Relaxed structures: InCu3O2

In InCu3O2, one In atom in 4 was replaced by Cd or Hg. All runs used one cell of 24 atoms, in which the atoms and the lattice relaxed.

InCu3O2 (R-3m), relaxed in PBEsol (VASP):
{"group": "R-3m", "cell": {"a": 5.746, "c": 9.724}, "sites": [["Cu", "9e", 0, 0.5, 0], ["In", "3a", 0, 0, 0], ["O", "6c", 0, 0, 0.2522]]}

Cd substituting for In in InCu3O2 (R-3m), 1 in 4, relaxed in PBEsol (VASP):
{"group": "R-3m", "cell": {"a": 11.449, "c": 9.718}, "sites": [["Cd", "3a", 0, 0, 0], ["Cu", "18f", 0, 0.2465, 0], ["Cu", "18h", 0.0834, 0.1668, 0.6688], ["In", "9e", 0, 0.5, 0], ["O", "6c", 0, 0, 0.2483], ["O", "18h", 0.0002, 0.5001, 0.2517]]}

Hg substituting for In in InCu3O2 (R-3m), 1 in 4, relaxed in PBEsol (VASP):
{"group": "R-3m", "cell": {"a": 11.395, "c": 9.946}, "sites": [["Cu", "18f", 0, 0.2462, 0], ["Cu", "18h", 0.0839, 0.1678, 0.6413], ["Hg", "3a", 0, 0, 0], ["In", "9e", 0, 0.5, 0], ["O", "6c", 0, 0, 0.2823], ["O", "18h", 0.0083, 0.5041, 0.7578]]}
